Computed properties of BaMg5Ni2 (Immm)

BaMg5Ni2 was modelled from BaMg5Au2 (Immm) by replacing Au by Ni.

We optimised the atoms and lattice with plane-wave r2SCAN in VASP, keeping the symmetry. For comparison we relaxed it with PBEsol (VASP) and the machine-learned potential MACE-MPA-0.

Computing times, on virtual CPUs of a shared Intel Xeon server
Method | k-points | One run
r2SCAN (VASP) | 9×9×9 | 5.9 min on 16 CPUs
PBEsol (VASP) | 9×9×9 | 4.1 min on 4 CPUs
MACE-MPA-0 | n/a | under 1 s on 1 CPU
One run is the wall time to compute the 8-atom cell from scratch, at fixed geometry with those k-points, plus any analysis of its bands, orbitals and charges, which differs between methods.

The properties listed below are for a state with no moment on Ni. The density of states is a broadened average over interpolated bands, and can be 20% or more from the value at the Fermi level itself.

The crystal is orthorhombic (Immm). Its primitive cell in extended XYZ format, in Å:
8
Lattice="-2.1445 4.0417 5.1879 2.1445 -4.0417 5.1879 2.1445 4.0417 -5.1879" pbc="T T T"
Mg 0 4.042 0
Mg 0 1.473 3.433
Mg 2.145 2.569 1.755
Mg 2.145 2.569 -1.755
Mg 0 1.473 6.943
Ba 0 0 0
Ni 2.145 0 2.66
Ni 0 4.042 2.528

At 0 K, MACE-MPA-0 finds no imaginary vibration in a supercell of 64 atoms.

Method | Formation energy (eV/atom) | Volume per atom (Å³) | Bulk modulus (GPa) | Density of states at E_F (states/eV per atom)
r2SCAN | −0.044 | 22.48 | n/a | 0.60
PBEsol | −0.064 | 21.95 | n/a | 0.60
MACE-MPA-0 | −0.099 | 23.06 | 35 | n/a

It has no band gap in r2SCAN.